Trigonal S7O6F30 from first principles

This crystal was derived from Te7O6F30 (R-3) by replacing Te by S.

Structure relaxed by r2SCAN+rVV10 in our DFT code. Also run on that structure: the hybrid HSE06 (our DFT code). Relaxed separately: rVV10 (our DFT code).

Computing times, on virtual CPUs of a shared AMD EPYC server
Method | k-points | One run
r2SCAN+rVV10 (our DFT code) | 3×3×3 | 46 s on 2 CPUs
r2SCAN+rVV10 (VASP) | 3×3×3 | not given
rVV10 (our DFT code) | 3×3×3 | 37 s on 2 CPUs
MVS (VASP) | 3×3×3 | not given
r2SCAN (our DFT code) | 3×3×3 | 31 s on 2 CPUs
HSE06 (our DFT code) | 2×2×2 | 76 s on 2 CPUs
DD-r2SCANH (VASP) | 2×2×2 | not given
HSE06+BSE (VASP) | 3×3×3 | not given
One run is the wall time to compute the 43-atom cell from scratch, at fixed geometry with those k-points, plus any analysis of its bands, orbitals and charges, which differs between methods. One run of DD-r2SCANH (VASP) leaves out the run for its permittivity. The time of a method with +BSE in its name includes its semilocal bands and screening, but not the run whose gap it borrows.

The formation energy's elemental references include the S8 molecule.

data_S7O6F30
_symmetry_space_group_name_H-M 'R-3'
_symmetry_Int_Tables_number 148
_cell_length_a 8.158
_cell_length_b 8.158
_cell_length_c 24.712
_cell_angle_alpha 90
_cell_angle_beta 90
_cell_angle_gamma 120
loop_
_atom_site_label
_atom_site_fract_x
_atom_site_fract_y
_atom_site_fract_z
O1 0.1982 0.1077 0.0381
F1 0.0541 0.2428 0.2943
F2 0.2719 0.1406 0.2245
F3 0.1403 0.3923 0.2154
F4 0.2177 0.408 0.0491
F5 0.1353 0.213 0.1201
S1 0.3625 0.0347 0.2546
S2 0 0 0

Band gap (eV): r2SCAN+rVV10 gives 3.88, HSE06 gives 5.32, rVV10 gives 2.56
Formation energy (eV/atom): r2SCAN+rVV10 gives −1.666, rVV10 gives −1.463
Volume per atom (Å³): r2SCAN+rVV10 gives 11.04, rVV10 gives 11.64
Bulk modulus (GPa): rVV10 gives 12
Harmonic-mean electron mass (m_e): r2SCAN+rVV10 gives 2.280, rVV10 gives 2.159

In r2SCAN+rVV10 the gap is direct; the valence edge is mainly O p; the conduction edge is mainly S s and O p. The hybrid DD-r2SCANH in the program VASP disagrees on the band gap, giving 8.66 eV. Excitons were added by the Bethe-Salpeter equation (HSE06+BSE, in VASP), on r2SCAN bands moved rigidly to the gap of HSE06. In tests, such excitons' binding energies lay 10 to 90% above those of published calculations. The ions are held still. In a polar crystal their screening weakens the real binding, at times severalfold if it is well under 1 eV. HSE06's gap is often 1 to 3 eV too narrow in a wide-gap crystal, and about 1 eV in a thin film, which puts the excitons too low by as much, and an index up to 15% too high. In HSE06+BSE, the lowest direct exciton's binding energy is 2.74 eV and the lowest bright exciton's energy is 3.18 eV. The binding energy counts from the smallest direct gap, and that exciton is dark or weak.

At 0 K, rVV10 finds no imaginary vibration at the zone centre.